ZrIr4Hg (F-43m)

ZrIr4Hg was derived from ZrIr4In (F-43m; itself made from TmNi4In by substitution) by replacing In by Hg.

Method
GPAW relaxed the cell in LDA, with GPAW's LDA PAW data sets, plane waves to 550 eV, Gaussian smearing of 0.1 eV. A copy was also relaxed with the machine-learned potential PET-OMat-S.

Computing times, on virtual CPUs of a shared server
Method | k-points | One run
LDA (GPAW) | 9×9×9 | 2.2 min on 2 CPUs
r2SCAN (VASP) | 9×9×9 | not given
PET-OMat-S | n/a | under 1 s on 1 CPU
One run is the wall time to compute the 6-atom cell from scratch, at fixed geometry with those k-points, plus any analysis of its bands, orbitals and charges, which differs between methods.

A machine-learned potential finds that this structure, once disturbed, distorts and gains at least 35 meV per atom. The density of states is a broadened average over interpolated bands, and can be 20% or more from the value at the Fermi level itself.

Properties
Formation energy (eV/atom): LDA gives −0.220, PET-OMat-S gives −0.199
Volume per atom (Å³): LDA gives 16.12, PET-OMat-S gives 17.15
Bulk modulus (GPa): PET-OMat-S gives 223
Density of states at E_F (states/eV per atom): LDA gives 0.89

It has no band gap in LDA, and the states at the Fermi level are mainly Ir d.

Stability
At 0 K, PET-OMat-S finds it unstable, with imaginary vibration at the zone centre (down to 72i cm⁻¹).

Structure
The crystal is cubic, F-43m (No. 216), with a = 7.287 Å. Its sites are Zr 4a (0, 0, 0); Hg 4d (1/4, 1/4, 3/4); Ir 16e (0.125, 0.125, 0.375).